Relaxed structures: Sr2Ir4AlGe3

One point defect at a time was put into Sr2Ir4AlGe3: Ge vacancy (4-fold site); Ir vacancy (site 1 of 3). The perfect cell has 30 atoms. Its lattice was held, and the atoms relaxed.

Sr2Ir4AlGe3 (P-4m2), relaxed in r2SCAN:
{"group": "P-4m2", "cell": {"a": 4.227, "c": 10.484}, "sites": [["Al", "1c", 0.5, 0.5, 0.5], ["Ge", "1d", 0, 0, 0.5], ["Ge", "2g", 0, 0.5, 0.1253], ["Ir", "1a", 0, 0, 0], ["Ir", "1b", 0.5, 0.5, 0], ["Ir", "2g", 0, 0.5, 0.3701], ["Sr", "2g", 0, 0.5, 0.7524]]}

Sr2Ir4AlGe3 (P-4m2), relaxed in PBEsol:
{"group": "P-4m2", "cell": {"a": 4.201, "c": 10.443}, "sites": [["Al", "1c", 0.5, 0.5, 0.5], ["Ge", "1d", 0, 0, 0.5], ["Ge", "2g", 0, 0.5, 0.1265], ["Ir", "1a", 0, 0, 0], ["Ir", "1b", 0.5, 0.5, 0], ["Ir", "2g", 0, 0.5, 0.3694], ["Sr", "2g", 0, 0.5, 0.7527]]}

Sr2Ir4AlGe3 (P-4m2), relaxed in r2SCAN+SOC:
{"group": "P-4m2", "cell": {"a": 4.224, "c": 10.487}, "sites": [["Al", "1c", 0.5, 0.5, 0.5], ["Ge", "1d", 0, 0, 0.5], ["Ge", "2g", 0, 0.5, 0.1257], ["Ir", "1a", 0, 0, 0], ["Ir", "1b", 0.5, 0.5, 0], ["Ir", "2g", 0, 0.5, 0.3698], ["Sr", "2g", 0, 0.5, 0.7521]]}

A neutral Ge vacancy (4-fold site) in Sr2Ir4AlGe3 (P-4m2), 30-atom cell, relaxed in r2SCAN:
{"group": "C222", "cell": {"a": 5.977, "b": 17.932, "c": 10.484}, "sites": [["Al", "2c", 0, 0.5, 0.5], ["Al", "4h", 0, 0.1623, 0.5], ["Ge", "4h", 0, 0.3317, 0.5], ["Ge", "4k", 0.25, 0.25, 0.1258], ["Ge", "8l", 0.2486, 0.4166, 0.8748], ["Ir", "2a", 0, 0, 0], ["Ir", "2b", 0, 0.5, 0], ["Ir", "4g", 0, 0.1666, 0], ["Ir", "4g", 0, 0.3332, 0], ["Ir", "4k", 0.25, 0.25, 0.3699], ["Ir", "8l", 0.2341, 0.4123, 0.6331], ["Sr", "4k", 0.25, 0.25, 0.7521], ["Sr", "8l", 0.2442, 0.0818, 0.2524]]}

A neutral Ge vacancy (4-fold site) in Sr2Ir4AlGe3 (P-4m2), 30-atom cell, relaxed in PBEsol:
{"group": "C222", "cell": {"a": 5.941, "b": 17.822, "c": 10.443}, "sites": [["Al", "2c", 0, 0.5, 0.5], ["Al", "4h", 0, 0.1622, 0.5], ["Ge", "4h", 0, 0.3324, 0.5], ["Ge", "4k", 0.25, 0.25, 0.1273], ["Ge", "8l", 0.2488, 0.4165, 0.8736], ["Ir", "2a", 0, 0, 0], ["Ir", "2b", 0, 0.5, 0], ["Ir", "4g", 0, 0.1667, 0], ["Ir", "4g", 0, 0.3331, 0], ["Ir", "4k", 0.25, 0.25, 0.37], ["Ir", "8l", 0.2366, 0.4134, 0.6334], ["Sr", "4k", 0.25, 0.25, 0.7515], ["Sr", "8l", 0.2451, 0.0819, 0.2518]]}

A neutral Ge vacancy (4-fold site) in Sr2Ir4AlGe3 (P-4m2), 30-atom cell, relaxed in r2SCAN+SOC:
{"group": "C222", "cell": {"a": 5.973, "b": 17.92, "c": 10.487}, "sites": [["Al", "2c", 0, 0.5, 0.5], ["Al", "4h", 0, 0.1626, 0.5], ["Ge", "4h", 0, 0.3317, 0.5], ["Ge", "4k", 0.25, 0.25, 0.1264], ["Ge", "8l", 0.2487, 0.4167, 0.8743], ["Ir", "2a", 0, 0, 0], ["Ir", "2b", 0, 0.5, 0], ["Ir", "4g", 0, 0.1667, 0], ["Ir", "4g", 0, 0.3332, 0], ["Ir", "4k", 0.25, 0.25, 0.3697], ["Ir", "8l", 0.2351, 0.4127, 0.6331], ["Sr", "4k", 0.25, 0.25, 0.7518], ["Sr", "8l", 0.2444, 0.0819, 0.2526]]}

A neutral Ir vacancy (site 1 of 3) in Sr2Ir4AlGe3 (P-4m2), 30-atom cell, relaxed in r2SCAN:
{"group": "C222", "cell": {"a": 5.977, "b": 17.932, "c": 10.484}, "sites": [["Al", "2c", 0, 0.5, 0.5], ["Al", "4h", 0, 0.1644, 0.5], ["Ge", "2d", 0, 0, 0.5], ["Ge", "4h", 0, 0.3363, 0.5], ["Ge", "4k", 0.25, 0.25, 0.1287], ["Ge", "8l", 0.2427, 0.0829, 0.8833], ["Ir", "2b", 0, 0.5, 0], ["Ir", "4g", 0, 0.1697, 0], ["Ir", "4g", 0, 0.3337, 0], ["Ir", "4k", 0.25, 0.25, 0.373], ["Ir", "8l", 0.2487, 0.0821, 0.6339], ["Sr", "4k", 0.25, 0.25, 0.748], ["Sr", "8l", 0.2484, 0.417, 0.2427]]}

A neutral Ir vacancy (site 1 of 3) in Sr2Ir4AlGe3 (P-4m2), 30-atom cell, relaxed in PBEsol:
{"group": "C222", "cell": {"a": 5.941, "b": 17.822, "c": 10.443}, "sites": [["Al", "2c", 0, 0.5, 0.5], ["Al", "4h", 0, 0.1643, 0.5], ["Ge", "2d", 0, 0, 0.5], ["Ge", "4h", 0, 0.3365, 0.5], ["Ge", "4k", 0.25, 0.25, 0.1305], ["Ge", "8l", 0.2403, 0.0824, 0.8828], ["Ir", "2b", 0, 0.5, 0], ["Ir", "4g", 0, 0.1702, 0], ["Ir", "4g", 0, 0.3338, 0], ["Ir", "4k", 0.25, 0.25, 0.3728], ["Ir", "8l", 0.2481, 0.0818, 0.6352], ["Sr", "4k", 0.25, 0.25, 0.7482], ["Sr", "8l", 0.2469, 0.4167, 0.2427]]}

A neutral Ir vacancy (site 1 of 3) in Sr2Ir4AlGe3 (P-4m2), 30-atom cell, relaxed in r2SCAN+SOC:
{"group": "C222", "cell": {"a": 5.973, "b": 17.92, "c": 10.487}, "sites": [["Al", "2c", 0, 0.5, 0.5], ["Al", "4h", 0, 0.1642, 0.5], ["Ge", "2d", 0, 0, 0.5], ["Ge", "4h", 0, 0.3364, 0.5], ["Ge", "4k", 0.25, 0.25, 0.1296], ["Ge", "8l", 0.2429, 0.0831, 0.8828], ["Ir", "2b", 0, 0.5, 0], ["Ir", "4g", 0, 0.17, 0], ["Ir", "4g", 0, 0.3335, 0], ["Ir", "4k", 0.25, 0.25, 0.3731], ["Ir", "8l", 0.2487, 0.082, 0.6344], ["Sr", "4k", 0.25, 0.25, 0.7476], ["Sr", "8l", 0.2485, 0.417, 0.2429]]}
